Zr2WGe2Si4 (C222)

This crystal was modelled from Ta2WGe2Si4 (C222; itself made from TaSi2 by substitution) by replacing Ta by Zr.

r2SCAN: meta-GGA DFT (our DFT code), gave the structure
PBEsol: plane-wave DFT (our DFT code), relaxed for itself

Computing times, on virtual CPUs of a shared AMD EPYC server
Method | k-points | One run
r2SCAN (our DFT code) | 8×8×5 | 82 s on 1 CPU
PBEsol (our DFT code) | 8×8×5 | 50 s on 1 CPU
r2SCAN+SOC (VASP) | 8×8×5 | not given
HSE06 (our DFT code) | 8×8×5 | 80 s on 6 CPUs
One run is the wall time to compute the 9-atom cell from scratch, at fixed geometry with those k-points, plus any analysis of its bands, orbitals and charges, which differs between methods.

The resistivity is only the part that phonons cause in a perfect, ordered crystal, by the Boltzmann equation with harmonic phonons and no thermal expansion. In tests, half of 74 compounds measured 1.1 to 2 times r2SCAN's value, or 1.2 to 2.1 times PBEsol's, in part from their defects. A quarter measured more, carbides often several times as much, and a few about a third less than was computed. Spin-orbit coupling is left out, and can matter with W: in tests with Ta, W, Re, Ir and Pt, leaving it out put the resistivity 4 to 36% low. The mean over directions is the inverse of the mean conductivity, and is near a polycrystal's value.

Property | r2SCAN | PBEsol
Formation energy (eV/atom) | −0.357 | −0.503
Volume per atom (Å³) | 15.88 | 15.61
Resistivity from phonons at 300 K (mean over directions), in μΩ cm | 20.0 | 18.9
Bulk modulus (GPa) | n/a | 159

It has no band gap in r2SCAN, and the states at the Fermi level are mainly Zr d and W d. It has none in HSE06 either.

At 0 K, r2SCAN finds no imaginary vibration in a supercell of 162 atoms.

The crystal is orthorhombic (C222). Its primitive cell in extended XYZ format, in Å:
9
Lattice="2.4489 -4.3312 0 2.4489 4.3312 0 0 0 6.739" pbc="T T T"
Si 1.173 -0.634 5.58
Si 3.725 -0.634 1.159
Si 3.725 0.634 5.58
Si 1.173 0.634 1.159
Ge 2.449 2.905 3.369
Ge 2.449 -2.905 3.369
Zr 1.224 -2.166 1.088
Zr 1.224 2.166 5.651
W 2.449 0 3.369